HfVCl8 (P2)

This crystal was modelled from HfTiCl8 (P2; itself made from HfCl4 by substitution) by replacing Ti by V.

How was it computed?
PBE+D3(BJ): plane-wave DFT (VASP), gave the structure
PET-OMat-S+D3(BJ): machine-learned potential, relaxed for itself

Computing times, on virtual CPUs of a shared server
Method | k-points | One run
PBE+D3(BJ) (VASP) | 5×4×5 | 3.7 min on 4 CPUs
PET-OMat-S+D3(BJ) | n/a | under 1 s on 1 CPU
One run is the wall time to compute the 10-atom cell from scratch, at fixed geometry with those k-points, plus any analysis of its bands, orbitals and charges, which differs between methods.

PBE+D3(BJ) often misses the gap of magnetic compounds like this one. The spins were started parallel, and another order may lie lower.

Where are the atoms?
The crystal is monoclinic (P2). Its primitive cell in POSCAR format:
HfVCl8
1.0
6.0462 0 0.0071
0 7.1929 0
-1.9545 0 5.881
Cl V Hf
8 1 1
Direct
0.2522 0.6232 0.2787
0.7478 0.6232 0.7213
0.7762 0.8445 0.2564
0.2238 0.8445 0.7436
0.7244 0.1363 0.7646
0.2756 0.1363 0.2354
0.7682 0.3943 0.2758
0.2318 0.3943 0.7242
0 0.6584 0.5
0.5 0.3448 0.5

What does the calculation predict?
Property | Method and value
Formation energy (eV/atom) | PBE+D3(BJ) gives −1.567, PET-OMat-S+D3(BJ) gives −1.759
Spin moment per atom (μB) | PBE+D3(BJ) gives 0.10
Volume per atom (Å³) | PBE+D3(BJ) gives 25.59, PET-OMat-S+D3(BJ) gives 25.76
Bulk modulus (GPa) | PET-OMat-S+D3(BJ) gives 12

It has no band gap in PBE+D3(BJ). Local-orbital PBE in the program CP2K has no result, as it didn't converge within the allowed steps.

What is known of its stability?
At 0 K, PET-OMat-S+D3(BJ) finds no imaginary vibration in a supercell of 80 atoms.